Relaxed structures: Ti3Ag3Pt2

In Ti3Ag3Pt2, every Pt atom was replaced by Co, Ni, Pd or Ir. Each began in the structure of Ti3Ag3Pt2, and the atoms and the lattice relaxed within its symmetry.

Ti3Ag3Pt2 (R-3m), relaxed in r2SCAN (VASP):
{"group": "R-3m", "cell": {"a": 5.68, "c": 13.966}, "sites": [["Ag", "9e", 0, 0.5, 0], ["Pt", "3a", 0, 0, 0], ["Pt", "3b", 0, 0, 0.5], ["Ti", "9d", 0, 0.5, 0.5]]}

Ti3Ag3Pt2 (R-3m), relaxed in PBEsol (VASP):
{"group": "R-3m", "cell": {"a": 5.619, "c": 13.855}, "sites": [["Ag", "9e", 0, 0.5, 0], ["Pt", "3a", 0, 0, 0], ["Pt", "3b", 0, 0, 0.5], ["Ti", "9d", 0, 0.5, 0.5]]}

Ti3Ag3Co2 (R-3m), unstable to distortion according to a learned potential, relaxed in PBEsol (VASP):
{"group": "R-3m", "cell": {"a": 5.477, "c": 13.45}, "sites": [["Ag", "9e", 0, 0.5, 0], ["Co", "3a", 0, 0, 0], ["Co", "3b", 0, 0, 0.5], ["Ti", "9d", 0, 0.5, 0.5]]}

Ti3Ag3Ni2 (R-3m), unstable to distortion according to a learned potential, relaxed in PBEsol (VASP):
{"group": "R-3m", "cell": {"a": 5.485, "c": 13.6}, "sites": [["Ag", "9e", 0, 0.5, 0], ["Ni", "3a", 0, 0, 0], ["Ni", "3b", 0, 0, 0.5], ["Ti", "9d", 0, 0.5, 0.5]]}

Ti3Ag3Pd2 (R-3m), spin-polarized, relaxed in PBEsol (VASP):
{"group": "R-3m", "cell": {"a": 5.613, "c": 13.891}, "sites": [["Ag", "9e", 0, 0.5, 0], ["Pd", "3a", 0, 0, 0], ["Pd", "3b", 0, 0, 0.5], ["Ti", "9d", 0, 0.5, 0.5]]}

Ti3Ag3Ir2 (R-3m), unstable to distortion according to a learned potential, relaxed in PBEsol (VASP):
{"group": "R-3m", "cell": {"a": 5.596, "c": 13.655}, "sites": [["Ag", "9e", 0, 0.5, 0], ["Ir", "3a", 0, 0, 0], ["Ir", "3b", 0, 0, 0.5], ["Ti", "9d", 0, 0.5, 0.5]]}

Ti3Ag3Co2 (R-3m), held on the lattice of Ti3Ag3Pt2, spin-polarized, relaxed in r2SCAN (VASP):
{"group": "R-3m", "cell": {"a": 5.68, "c": 13.967}, "sites": [["Ag", "9e", 0, 0.5, 0], ["Co", "3a", 0, 0, 0], ["Co", "3b", 0, 0, 0.5], ["Ti", "9d", 0, 0.5, 0.5]]}

Ti3Ag3Co2 (R-3m), held on the lattice of Ti3Ag3Pt2, spin-polarized, relaxed in PBEsol (VASP):
{"group": "R-3m", "cell": {"a": 5.619, "c": 13.855}, "sites": [["Ag", "9e", 0, 0.5, 0], ["Co", "3a", 0, 0, 0], ["Co", "3b", 0, 0, 0.5], ["Ti", "9d", 0, 0.5, 0.5]]}
